Relaxed structures: SnS2

Biaxial strain was applied to SnS2 in the (10-10) plane. Positive strain is tensile. The atoms and the rest of the lattice relaxed, so that the only stress is the imposed one.

SnS2 (P-3m1), -1.6% biaxial strain in the (10-10) plane, relaxed in HSE06+D3 (VASP):
{"group": "C2/m", "cell": {"a": 6.351, "b": 3.59, "c": 5.98, "beta": 90.1}, "sites": [["S", "4i", 0.1665, 0.5, 0.7566], ["Sn", "2a", 0, 0, 0]]}

SnS2 (P-3m1), -1.6% biaxial strain in the (10-10) plane, relaxed in rVV10 (our DFT code):
{"group": "C2/m", "cell": {"a": 6.528, "b": 3.682, "c": 5.742, "beta": 90.1}, "sites": [["S", "4i", 0.1665, 0.5, 0.7404], ["Sn", "2a", 0, 0, 0]]}

SnS2 (P-3m1), -1.6% biaxial strain in the (10-10) plane, relaxed in r2SCAN+D3(BJ) (our DFT code):
{"group": "C2/m", "cell": {"a": 6.374, "b": 3.6, "c": 5.859, "beta": 90.15}, "sites": [["S", "4i", 0.1665, 0.5, 0.7499], ["Sn", "2a", 0, 0, 0]]}

SnS2 (P-3m1), -1.6% biaxial strain in the (10-10) plane, relaxed in LDA (VASP):
{"group": "C2/m", "cell": {"a": 6.339, "b": 3.576, "c": 5.603, "beta": 90.2}, "sites": [["S", "4i", 0.1667, 0.5, 0.7374], ["Sn", "2a", 0, 0, 0]]}

SnS2 (P-3m1), -1.6% biaxial strain in the (10-10) plane, relaxed in BEEF-vdW (VASP):
{"group": "C2/m", "cell": {"a": 6.474, "b": 3.66, "c": 6.292, "beta": 90.11}, "sites": [["S", "4i", 0.1663, 0.5, 0.7645], ["Sn", "2a", 0, 0, 0]]}

SnS2 (P-3m1), -1.6% biaxial strain in the (10-10) plane, relaxed in r2SCAN+rVV10 (VASP):
{"group": "C2/m", "cell": {"a": 6.378, "b": 3.602, "c": 5.862, "beta": 90.16}, "sites": [["S", "4i", 0.1664, 0.5, 0.7495], ["Sn", "2a", 0, 0, 0]]}

SnS2 (P-3m1), -0.8% biaxial strain in the (10-10) plane, relaxed in HSE06+D3 (VASP):
{"group": "C2/m", "cell": {"a": 6.335, "b": 3.619, "c": 6.028, "beta": 90.03}, "sites": [["S", "4i", 0.1666, 0.5, 0.759], ["Sn", "2a", 0, 0, 0]]}

SnS2 (P-3m1), -0.8% biaxial strain in the (10-10) plane, relaxed in rVV10 (our DFT code):
{"group": "C2/m", "cell": {"a": 6.504, "b": 3.712, "c": 5.789, "beta": 90.04}, "sites": [["S", "4i", 0.1666, 0.5, 0.7426], ["Sn", "2a", 0, 0, 0]]}

SnS2 (P-3m1), -0.8% biaxial strain in the (10-10) plane, relaxed in r2SCAN+D3(BJ) (our DFT code):
{"group": "C2/m", "cell": {"a": 6.355, "b": 3.63, "c": 5.907, "beta": 90.07}, "sites": [["S", "4i", 0.1666, 0.5, 0.7522], ["Sn", "2a", 0, 0, 0]]}

SnS2 (P-3m1), -0.8% biaxial strain in the (10-10) plane, relaxed in LDA (VASP):
{"group": "C2/m", "cell": {"a": 6.316, "b": 3.605, "c": 5.649, "beta": 90.1}, "sites": [["S", "4i", 0.1666, 0.5, 0.7397], ["Sn", "2a", 0, 0, 0]]}

SnS2 (P-3m1), -0.8% biaxial strain in the (10-10) plane, relaxed in BEEF-vdW (VASP):
{"group": "C2/m", "cell": {"a": 6.458, "b": 3.69, "c": 6.343, "beta": 90.04}, "sites": [["S", "4i", 0.1665, 0.5, 0.7668], ["Sn", "2a", 0, 0, 0]]}

SnS2 (P-3m1), -0.8% biaxial strain in the (10-10) plane, relaxed in r2SCAN+rVV10 (VASP):
{"group": "C2/m", "cell": {"a": 6.359, "b": 3.632, "c": 5.91, "beta": 90.05}, "sites": [["S", "4i", 0.1666, 0.5, 0.7518], ["Sn", "2a", 0, 0, 0]]}

SnS2 (P-3m1), +0.8% biaxial strain in the (10-10) plane, relaxed in HSE06+D3 (VASP):
{"group": "C2/m", "cell": {"a": 6.304, "b": 3.677, "c": 6.125, "beta": 90.04}, "sites": [["S", "4i", 0.1666, 0.5, 0.7637], ["Sn", "2a", 0, 0, 0]]}

SnS2 (P-3m1), +0.8% biaxial strain in the (10-10) plane, relaxed in rVV10 (our DFT code):
{"group": "C2/m", "cell": {"a": 6.459, "b": 3.772, "c": 5.882, "beta": 90.02}, "sites": [["S", "4i", 0.1667, 0.5, 0.2531], ["Sn", "2a", 0, 0, 0]]}

SnS2 (P-3m1), +0.8% biaxial strain in the (10-10) plane, relaxed in r2SCAN+D3(BJ) (our DFT code):
{"group": "C2/m", "cell": {"a": 6.32, "b": 3.688, "c": 6.002, "beta": 90.04}, "sites": [["S", "4i", 0.1667, 0.5, 0.2433], ["Sn", "2a", 0, 0, 0]]}

SnS2 (P-3m1), +0.8% biaxial strain in the (10-10) plane, relaxed in LDA (VASP):
{"group": "C2/m", "cell": {"a": 6.276, "b": 3.664, "c": 5.74, "beta": 90.05}, "sites": [["S", "4i", 0.1666, 0.5, 0.2555], ["Sn", "2a", 0, 0, 0]]}

SnS2 (P-3m1), +0.8% biaxial strain in the (10-10) plane, relaxed in BEEF-vdW (VASP):
{"group": "C2/m", "cell": {"a": 6.427, "b": 3.749, "c": 6.446, "beta": 90.03}, "sites": [["S", "4i", 0.1668, 0.5, 0.2288], ["Sn", "2a", 0, 0, 0]]}

SnS2 (P-3m1), +0.8% biaxial strain in the (10-10) plane, relaxed in r2SCAN+rVV10 (VASP):
{"group": "C2/m", "cell": {"a": 6.322, "b": 3.69, "c": 6.005, "beta": 90.04}, "sites": [["S", "4i", 0.1668, 0.5, 0.2437], ["Sn", "2a", 0, 0, 0]]}

SnS2 (P-3m1), +1.6% biaxial strain in the (10-10) plane, relaxed in HSE06+D3 (VASP):
{"group": "C2/m", "cell": {"a": 6.288, "b": 3.706, "c": 6.174, "beta": 90.15}, "sites": [["S", "4i", 0.1673, 0.5, 0.234], ["Sn", "2a", 0, 0, 0]]}

SnS2 (P-3m1), +1.6% biaxial strain in the (10-10) plane, relaxed in rVV10 (our DFT code):
{"group": "C2/m", "cell": {"a": 6.438, "b": 3.802, "c": 5.929, "beta": 90.01}, "sites": [["S", "4i", 0.1667, 0.5, 0.7491], ["Sn", "2a", 0, 0, 0]]}

SnS2 (P-3m1), +1.6% biaxial strain in the (10-10) plane, relaxed in r2SCAN+D3(BJ) (our DFT code):
{"group": "C2/m", "cell": {"a": 6.304, "b": 3.717, "c": 6.05, "beta": 90.1}, "sites": [["S", "4i", 0.1669, 0.5, 0.241], ["Sn", "2a", 0, 0, 0]]}

SnS2 (P-3m1), +1.6% biaxial strain in the (10-10) plane, relaxed in LDA (VASP):
{"group": "C2/m", "cell": {"a": 6.256, "b": 3.693, "c": 5.786, "beta": 90.06}, "sites": [["S", "4i", 0.1664, 0.5, 0.2531], ["Sn", "2a", 0, 0, 0]]}

SnS2 (P-3m1), +1.6% biaxial strain in the (10-10) plane, relaxed in BEEF-vdW (VASP):
{"group": "C2/m", "cell": {"a": 6.411, "b": 3.779, "c": 6.497, "beta": 90.35}, "sites": [["S", "4i", 0.1682, 0.5, 0.2267], ["Sn", "2a", 0, 0, 0]]}

SnS2 (P-3m1), +1.6% biaxial strain in the (10-10) plane, relaxed in r2SCAN+rVV10 (VASP):
{"group": "C2/m", "cell": {"a": 6.306, "b": 3.72, "c": 6.053, "beta": 90.1}, "sites": [["S", "4i", 0.1669, 0.5, 0.2414], ["Sn", "2a", 0, 0, 0]]}

SnS2 (P-3m1), +1.6% biaxial strain in the (10-10) plane, other dimensions held, relaxed in HSE06+D3 (VASP):
{"group": "C2/m", "cell": {"a": 6.319, "b": 3.706, "c": 6.174, "beta": 90.0}, "sites": [["S", "4i", 0.1667, 0.5, 0.2334], ["Sn", "2a", 0, 0, 0]]}

SnS2 (P-3m1), +1.6% biaxial strain in the (10-10) plane, other dimensions held, relaxed in rVV10 (our DFT code):
{"group": "C2/m", "cell": {"a": 6.481, "b": 3.802, "c": 5.929, "beta": 90.0}, "sites": [["S", "4i", 0.1667, 0.5, 0.2503], ["Sn", "2a", 0, 0, 0]]}

SnS2 (P-3m1), +1.6% biaxial strain in the (10-10) plane, other dimensions held, relaxed in r2SCAN+D3(BJ) (our DFT code):
{"group": "C2/m", "cell": {"a": 6.337, "b": 3.717, "c": 6.05, "beta": 90.0}, "sites": [["S", "4i", 0.1666, 0.5, 0.2404], ["Sn", "2a", 0, 0, 0]]}

SnS2 (P-3m1), +1.6% biaxial strain in the (10-10) plane, other dimensions held, relaxed in LDA (VASP):
{"group": "C2/m", "cell": {"a": 6.295, "b": 3.693, "c": 5.786, "beta": 90.0}, "sites": [["S", "4i", 0.1664, 0.5, 0.2524], ["Sn", "2a", 0, 0, 0]]}

SnS2 (P-3m1), +1.6% biaxial strain in the (10-10) plane, other dimensions held, relaxed in BEEF-vdW (VASP):
{"group": "C2/m", "cell": {"a": 6.442, "b": 3.779, "c": 6.497, "beta": 90.0}, "sites": [["S", "4i", 0.1668, 0.5, 0.2263], ["Sn", "2a", 0, 0, 0]]}

SnS2 (P-3m1), +1.6% biaxial strain in the (10-10) plane, other dimensions held, relaxed in r2SCAN+rVV10 (VASP):
{"group": "C2/m", "cell": {"a": 6.341, "b": 3.72, "c": 6.053, "beta": 90.0}, "sites": [["S", "4i", 0.1666, 0.5, 0.2409], ["Sn", "2a", 0, 0, 0]]}
